Relaxed structures: HfWN

Biaxial strain was applied to HfWN in the (11-20) plane. Positive strain is tensile. The atoms and the rest of the lattice relaxed, so that the only stress is the imposed one.

HfWN (P31m), +0.8% biaxial strain in the (11-20) plane, relaxed in r2SCAN (VASP):
{"group": "Cm", "cell": {"a": 5.271, "b": 9.257, "c": 5.009, "beta": 90.15}, "sites": [["Hf", "2a", 0.1684, 0.5, 0.752], ["Hf", "4b", 0.1673, 0.1663, 0.7539], ["N", "2a", 0.4995, 0.5, 0.0258], ["N", "4b", 0, 0.3327, 0.4844], ["W", "2a", 0.3298, 0, 0.2496], ["W", "4b", 0.3338, 0.3346, 0.248]]}

HfWN (P31m), +0.8% biaxial strain in the (11-20) plane, relaxed in LDA (VASP):
{"group": "Cm", "cell": {"a": 5.203, "b": 9.138, "c": 4.98, "beta": 90.15}, "sites": [["Hf", "2a", 0.1675, 0.5, 0.7519], ["Hf", "4b", 0.1671, 0.1664, 0.754], ["N", "2a", 0.4996, 0.5, 0.0248], ["N", "4b", 0.4999, 0.1673, 0.4833], ["W", "2a", 0.3305, 0, 0.2505], ["W", "4b", 0.3343, 0.3347, 0.2492]]}

HfWN (P31m), +1.6% biaxial strain in the (11-20) plane, relaxed in r2SCAN (VASP):
{"group": "Cm", "cell": {"a": 5.24, "b": 9.331, "c": 5.049, "beta": 90.3}, "sites": [["Hf", "2a", 0.1694, 0.5, 0.7506], ["Hf", "4b", 0.1684, 0.1662, 0.7546], ["N", "2a", 0.4989, 0.5, 0.0267], ["N", "4b", 0.5, 0.1679, 0.484], ["W", "2a", 0.3292, 0, 0.2507], ["W", "4b", 0.3329, 0.3345, 0.2474]]}

HfWN (P31m), +1.6% biaxial strain in the (11-20) plane, relaxed in LDA (VASP):
{"group": "Cm", "cell": {"a": 5.172, "b": 9.211, "c": 5.02, "beta": 90.3}, "sites": [["Hf", "2a", 0.1681, 0.5, 0.7506], ["Hf", "4b", 0.1677, 0.1663, 0.7546], ["N", "2a", 0.4992, 0.5, 0.0256], ["N", "4b", 0.4997, 0.1678, 0.4829], ["W", "2a", 0.3305, 0, 0.2514], ["W", "4b", 0.3337, 0.3348, 0.2488]]}

HfWN (P31m), +2.4% biaxial strain in the (11-20) plane, relaxed in r2SCAN (VASP):
{"group": "Cm", "cell": {"a": 5.21, "b": 9.404, "c": 5.089, "beta": 90.45}, "sites": [["Hf", "2a", 0.1704, 0.5, 0.7492], ["Hf", "4b", 0.1694, 0.1661, 0.7552], ["N", "2a", 0.4984, 0.5, 0.0277], ["N", "4b", 0.4999, 0.1686, 0.4835], ["W", "2a", 0.3288, 0, 0.2517], ["W", "4b", 0.3319, 0.3345, 0.247]]}

HfWN (P31m), +2.4% biaxial strain in the (11-20) plane, relaxed in LDA (VASP):
{"group": "Cm", "cell": {"a": 5.142, "b": 9.283, "c": 5.059, "beta": 90.46}, "sites": [["Hf", "2a", 0.1687, 0.5, 0.7493], ["Hf", "4b", 0.1683, 0.1662, 0.7551], ["N", "2a", 0.4987, 0.5, 0.0264], ["N", "4b", 0.4996, 0.1684, 0.4825], ["W", "2a", 0.3306, 0, 0.2522], ["W", "4b", 0.3331, 0.3349, 0.2484]]}

HfWN (P31m), +2.4% biaxial strain in the (11-20) plane, other dimensions held, relaxed in r2SCAN (VASP):
{"group": "Cm", "cell": {"a": 5.302, "b": 9.404, "c": 5.088, "beta": 90.0}, "sites": [["Hf", "2a", 0.1694, 0.5, 0.751], ["Hf", "4b", 0.1679, 0.1662, 0.7535], ["N", "2a", 0.4994, 0.5, 0.0278], ["N", "4b", 0.4999, 0.1676, 0.4834], ["W", "2a", 0.3285, 0, 0.2505], ["W", "4b", 0.3336, 0.3349, 0.2484]]}

HfWN (P31m), +2.4% biaxial strain in the (11-20) plane, other dimensions held, relaxed in LDA (VASP):
{"group": "Cm", "cell": {"a": 5.234, "b": 9.283, "c": 5.059, "beta": 90.0}, "sites": [["Hf", "2a", 0.1683, 0.5, 0.7508], ["Hf", "4b", 0.1673, 0.1663, 0.7535], ["N", "2a", 0.4995, 0.5, 0.0269], ["N", "4b", 0.4997, 0.1675, 0.4822], ["W", "2a", 0.3297, 0, 0.2514], ["W", "4b", 0.3343, 0.3351, 0.2497]]}
